Ni3Ga9Si (P63/mmc)

The starting structure is that of Mn3Al9Si (P63/mmc), with Mn replaced by Ni, and Al replaced by Ga.

VASP relaxed the atoms and the lattice in PBE, with PBE PAW potentials (Si, Ni_pv, Ga_d), a 520 eV cutoff, Gaussian smearing of 0.1 eV and 4×4×4 k-points along the computed cell's own vectors. The spins are collinear and spin–orbit coupling is left out, so no moment has an orbital part. An atom's moment is the part within a sphere round it, so the atoms' moments needn't add up to the cell's.

Computing times, on virtual CPUs of a shared Intel Xeon server
Method | k-points | Work | Runs | Total CPU time
PBE (VASP) | 4×4×4 | 1 cell of 26 atoms, relaxed | 5 | 5.5 h
A total includes any relaxation, mostly from another method's geometry, and further runs for band edges, spin states, other properties or references, whose cells and meshes can differ.

The PBE formation energy is against the pure elements, each relaxed by the same method, and has no fitted corrections. In a test on known compounds, such values lay typically 0.05 eV per atom from measured enthalpies, and over 0.18 in one case of ten. It doesn't show whether the crystal is stable against other compounds.

Net spin moment of the 26-atom cell: PBE gives 0.00 μB
Formation energy: PBE gives −0.128 eV/atom
Volume: PBE gives 15.23 Å³ per atom

In PBE the state given has no atom with a moment of 0.1 μB or more, and no gap or one of under 0.1 eV. Its spins started with sizes of 1.5 μB on Ni. The crystal was first relaxed from a start with parallel spins, and two other patterns of signs were then tried at that geometry. Both ended with much the same moments as the first. An order that wasn't tried may lie lower. The relaxation kept the symmetry of the atoms and their starting spins. Any distortions of under 0.02 Å were then averaged out.

The crystal is hexagonal, P63/mmc (No. 194), with a = 7.626 Å, c = 7.864 Å. These and the sites are of the conventional cell, and the computed one has 26 atoms.

Element | Site | Position | Spin moment in PBE (μB)
Si | 2a | 0, 0, 0 | 0.00
Ni | 6h | 0.2397, 0.1198, 1/4 | 0.00
Ga | 12k | 0.2054, 0.4109, 0.0598 | 0.00
Ga | 6h | 0.5342, 0.0684, 1/4 | 0.00